Crystal record: TiNb2B6 (R-3m)

This crystal was modelled from TiB2 (P6/mmm) by replacing 66.7% of the Ti by Nb in an ordered pattern.

How was it computed?
We optimised the atoms and lattice with plane-wave PBEsol in Quantum ESPRESSO, keeping the symmetry. For comparison we relaxed it with the machine-learned potential PET-OMAD-S.

Computing times, on virtual CPUs of a shared server
Method | k-points | One run
PBEsol (Quantum ESPRESSO) | 7×7×7 | 97 s on 1 CPU
r2SCAN (VASP) | 7×7×7 | not given
PET-OMAD-S | n/a | under 1 s on 1 CPU
One run is the wall time to compute the 9-atom cell from scratch, at fixed geometry with those k-points, plus any analysis of its bands, orbitals and charges, which differs between methods.

The thermal expansion is from quasi-harmonic theory to first order, for the perfect crystal. Against 85 measured crystals, PBEsol's mean coefficient was typically 8% off in insulators and 12% in metals, mostly too low, and one time in ten a quarter off or more. The phonons were computed in supercells, with k-meshes of their own and a smearing of 0.3 eV. The learned potential's expansion is only a rough guide: typically 10% off PBEsol's, and at times a third or more. A metal's electrons add a small part, which the learned potential leaves out. The heat capacity is that of harmonic phonons and any free electrons at the static lattice, with the work of expansion. Against 97 measured crystals, PBEsol's heat capacity was typically 1.5% off, and one time in ten 5% or more.

Where are the atoms?
data_TiNb2B6
_symmetry_space_group_name_H-M 'R-3m'
_symmetry_Int_Tables_number 166
_cell_length_a 5.327
_cell_length_b 5.327
_cell_length_c 9.734
_cell_angle_alpha 90
_cell_angle_beta 90
_cell_angle_gamma 120
loop_
_atom_site_label
_atom_site_fract_x
_atom_site_fract_y
_atom_site_fract_z
B1 0 0.3351 0
Nb1 0 0 0.1664
Ti1 0 0 0.5

What is known of its stability?
At 0 K, PBEsol finds no imaginary vibration at the zone centre.

What does the calculation predict?
Property | PBEsol | PET-OMAD-S
Formation energy (eV/atom) | −0.922 | −0.911
Volume per atom (Å³) | 8.86 | 8.86
Mean linear thermal expansion coefficient at 300 K (10⁻⁶/K) | 5.02 | 6.97
Heat capacity at constant pressure at 300 K (J/(K·mol of atoms)) | 15.8 | 16.1

It has no band gap in PBEsol, and the states at the Fermi level are mainly Nb d and Ti d.